Relaxed structures: Ti2HgSn

The amount of Bi in Ti2HgSn was varied, by putting it in place of one Sn atom in cells of 32 and 16 atoms. In each cell the atoms and the lattice relaxed.

Ti2HgSn (Pmmm), relaxed in r2SCAN (GPAW):
{"group": "Pmmm", "cell": {"a": 3.013, "b": 4.177, "c": 5.946}, "sites": [["Hg", "1c", 0, 0, 0.5], ["Sn", "1a", 0, 0, 0], ["Ti", "2t", 0.5, 0.5, 0.2518]]}

Ti2HgSn (Pmmm), relaxed in LDA (CP2K):
{"group": "Pmmm", "cell": {"a": 2.955, "b": 4.099, "c": 5.838}, "sites": [["Hg", "1c", 0, 0, 0.5], ["Sn", "1a", 0, 0, 0], ["Ti", "2t", 0.5, 0.5, 0.2528]]}

Bi substituting for Sn in Ti2HgSn (Pmmm), 12.5% Bi, relaxed in PBEsol (VASP):
{"group": "Fmmm", "cell": {"a": 11.872, "b": 12.028, "c": 16.461}, "sites": [["Bi", "4a", 0, 0, 0], ["Hg", "8d", 0.25, 0, 0.25], ["Hg", "8e", 0.25, 0.25, 0], ["Hg", "8f", 0.25, 0.25, 0.25], ["Hg", "8g", 0.2446, 0, 0.5], ["Sn", "4b", 0, 0, 0.5], ["Sn", "8c", 0, 0.25, 0.25], ["Sn", "8h", 0, 0.2454, 0.5], ["Sn", "8i", 0, 0, 0.2485], ["Ti", "32p", 0.1262, 0.1247, 0.3738], ["Ti", "32p", 0.1277, 0.1266, 0.1254]]}

Bi substituting for Sn in Ti2HgSn (Pmmm), 12.5% Bi, relaxed in LDA (CP2K):
{"group": "Fmmm", "cell": {"a": 11.748, "b": 11.886, "c": 16.357}, "sites": [["Bi", "4a", 0, 0, 0], ["Hg", "8d", 0.25, 0, 0.25], ["Hg", "8e", 0.25, 0.25, 0], ["Hg", "8f", 0.25, 0.25, 0.25], ["Hg", "8g", 0.2443, 0, 0.5], ["Sn", "4b", 0, 0, 0.5], ["Sn", "8c", 0, 0.25, 0.25], ["Sn", "8h", 0, 0.2448, 0.5], ["Sn", "8i", 0, 0, 0.2485], ["Ti", "32p", 0.1264, 0.1247, 0.3737], ["Ti", "32p", 0.128, 0.1266, 0.1255]]}

Bi substituting for Sn in Ti2HgSn (Pmmm), 25% Bi, relaxed in PBEsol (VASP):
{"group": "Fmmm", "cell": {"a": 8.228, "b": 11.911, "c": 12.081}, "sites": [["Bi", "4a", 0, 0, 0], ["Hg", "8c", 0, 0.25, 0.25], ["Hg", "8h", 0, 0.2445, 0.5], ["Sn", "4b", 0, 0, 0.5], ["Sn", "8i", 0, 0, 0.2545], ["Ti", "32p", 0.2493, 0.1275, 0.1263]]}

Bi substituting for Sn in Ti2HgSn (Pmmm), 25% Bi, relaxed in r2SCAN (GPAW):
{"group": "Fmmm", "cell": {"a": 8.336, "b": 12.009, "c": 12.156}, "sites": [["Bi", "4a", 0, 0, 0], ["Hg", "8c", 0, 0.25, 0.25], ["Hg", "8h", 0, 0.2443, 0.5], ["Sn", "4b", 0, 0, 0.5], ["Sn", "8i", 0, 0, 0.2547], ["Ti", "32p", 0.2493, 0.1271, 0.1263]]}

Bi substituting for Sn in Ti2HgSn (Pmmm), 25% Bi, relaxed in LDA (CP2K):
{"group": "Fmmm", "cell": {"a": 8.167, "b": 11.806, "c": 11.947}, "sites": [["Bi", "4a", 0, 0, 0], ["Hg", "8c", 0, 0.25, 0.25], ["Hg", "8h", 0, 0.2441, 0.5], ["Sn", "4b", 0, 0, 0.5], ["Sn", "8i", 0, 0, 0.2552], ["Ti", "32p", 0.2492, 0.128, 0.1264]]}
